Relaxed structures: Hf2TiVN4

Hydrostatic pressure was applied to Hf2TiVN4. The atoms and the lattice relaxed at each pressure.

Hf2TiVN4 (P4mm), at 2 GPa, relaxed in r2SCAN (VASP):
{"group": "P4mm", "cell": {"a": 3.09, "c": 8.752}, "sites": [["Hf", "1a", 0, 0, 0.9818], ["Hf", "1b", 0.5, 0.5, 0.2626], ["N", "1a", 0, 0, 0.2517], ["N", "1a", 0, 0, 0.7449], ["N", "1b", 0.5, 0.5, 0.5043], ["N", "1b", 0.5, 0.5, 0.999], ["Ti", "1a", 0, 0, 0.5188], ["V", "1b", 0.5, 0.5, 0.7369]]}

Hf2TiVN4 (P4mm), at 2 GPa, relaxed in PBEsol (VASP):
{"group": "P4mm", "cell": {"a": 3.075, "c": 8.658}, "sites": [["Hf", "1a", 0, 0, 0.9845], ["Hf", "1b", 0.5, 0.5, 0.2615], ["N", "1a", 0, 0, 0.2532], ["N", "1a", 0, 0, 0.7438], ["N", "1b", 0.5, 0.5, 0.5067], ["N", "1b", 0.5, 0.5, 0.9968], ["Ti", "1a", 0, 0, 0.5153], ["V", "1b", 0.5, 0.5, 0.7381]]}

Hf2TiVN4 (P4mm), at 4 GPa, relaxed in r2SCAN (VASP):
{"group": "P4mm", "cell": {"a": 3.084, "c": 8.727}, "sites": [["Hf", "1a", 0, 0, 0.9821], ["Hf", "1b", 0.5, 0.5, 0.2624], ["N", "1a", 0, 0, 0.2518], ["N", "1a", 0, 0, 0.7448], ["N", "1b", 0.5, 0.5, 0.5044], ["N", "1b", 0.5, 0.5, 0.9989], ["Ti", "1a", 0, 0, 0.5184], ["V", "1b", 0.5, 0.5, 0.7372]]}

Hf2TiVN4 (P4mm), at 4 GPa, relaxed in PBEsol (VASP):
{"group": "P4mm", "cell": {"a": 3.068, "c": 8.635}, "sites": [["Hf", "1a", 0, 0, 0.9848], ["Hf", "1b", 0.5, 0.5, 0.2612], ["N", "1a", 0, 0, 0.2533], ["N", "1a", 0, 0, 0.7437], ["N", "1b", 0.5, 0.5, 0.5068], ["N", "1b", 0.5, 0.5, 0.9967], ["Ti", "1a", 0, 0, 0.5149], ["V", "1b", 0.5, 0.5, 0.7385]]}

Hf2TiVN4 (P4mm), at 8 GPa, relaxed in r2SCAN (VASP):
{"group": "P4mm", "cell": {"a": 3.071, "c": 8.68}, "sites": [["Hf", "1a", 0, 0, 0.9827], ["Hf", "1b", 0.5, 0.5, 0.2619], ["N", "1a", 0, 0, 0.252], ["N", "1a", 0, 0, 0.7446], ["N", "1b", 0.5, 0.5, 0.5047], ["N", "1b", 0.5, 0.5, 0.9987], ["Ti", "1a", 0, 0, 0.5176], ["V", "1b", 0.5, 0.5, 0.7378]]}

Hf2TiVN4 (P4mm), at 8 GPa, relaxed in PBEsol (VASP):
{"group": "P4mm", "cell": {"a": 3.055, "c": 8.594}, "sites": [["Hf", "1a", 0, 0, 0.9854], ["Hf", "1b", 0.5, 0.5, 0.2608], ["N", "1a", 0, 0, 0.2535], ["N", "1a", 0, 0, 0.7436], ["N", "1b", 0.5, 0.5, 0.507], ["N", "1b", 0.5, 0.5, 0.9964], ["Ti", "1a", 0, 0, 0.5143], ["V", "1b", 0.5, 0.5, 0.7391]]}
